Relaxed structures: Mo

In pure Mo, a fraction x of the Mo atoms was replaced by Ti. Every composition used one cell of 4 atoms, and the atoms and the lattice relaxed.

TiMo3 (Fm-3m), relaxed in r2SCAN (VASP):
{"group": "Fm-3m", "cell": {"a": 6.297}, "sites": [["Mo", "4b", 0, 0, 0.5], ["Mo", "8c", 0.25, 0.25, 0.25], ["Ti", "4a", 0, 0, 0]]}

TiMo3 (Fm-3m), relaxed in PBEsol (Quantum ESPRESSO):
{"group": "Fm-3m", "cell": {"a": 6.247}, "sites": [["Mo", "4b", 0, 0, 0.5], ["Mo", "8c", 0.25, 0.25, 0.25], ["Ti", "4a", 0, 0, 0]]}

TiMo3 (Fm-3m), relaxed in AM05 (VASP):
{"group": "Fm-3m", "cell": {"a": 6.235}, "sites": [["Mo", "4b", 0, 0, 0.5], ["Mo", "8c", 0.25, 0.25, 0.25], ["Ti", "4a", 0, 0, 0]]}

TiMo (Pm-3m), relaxed in r2SCAN (VASP):
{"group": "Pm-3m", "cell": {"a": 3.156}, "sites": [["Mo", "1b", 0.5, 0.5, 0.5], ["Ti", "1a", 0, 0, 0]]}

TiMo (Pm-3m), relaxed in AM05 (VASP):
{"group": "Pm-3m", "cell": {"a": 3.123}, "sites": [["Mo", "1b", 0.5, 0.5, 0.5], ["Ti", "1a", 0, 0, 0]]}

Ti3Mo (Fm-3m), spin-polarized, unstable to distortion according to a learned potential, relaxed in r2SCAN (VASP) (doubtful):
{"group": "Fm-3m", "cell": {"a": 6.423}, "sites": [["Mo", "4b", 0, 0, 0.5], ["Ti", "4a", 0, 0, 0], ["Ti", "8c", 0.25, 0.25, 0.25]]}

Ti3Mo (Fm-3m), spin-polarized, unstable to distortion according to a learned potential, relaxed in PBEsol (Quantum ESPRESSO):
{"group": "Fm-3m", "cell": {"a": 6.343}, "sites": [["Mo", "4b", 0, 0, 0.5], ["Ti", "4a", 0, 0, 0], ["Ti", "8c", 0.25, 0.25, 0.25]]}

Ti3Mo (Fm-3m), spin-polarized, unstable to distortion according to a learned potential, relaxed in AM05 (VASP) (doubtful):
{"group": "Fm-3m", "cell": {"a": 6.325}, "sites": [["Mo", "4b", 0, 0, 0.5], ["Ti", "4a", 0, 0, 0], ["Ti", "8c", 0.25, 0.25, 0.25]]}

Ti (Im-3m), relaxed in r2SCAN (VASP):
{"group": "Im-3m", "cell": {"a": 3.254}, "sites": [["Ti", "2a", 0, 0, 0]]}

Ti (Im-3m), relaxed in AM05 (VASP):
{"group": "Im-3m", "cell": {"a": 3.211}, "sites": [["Ti", "2a", 0, 0, 0]]}
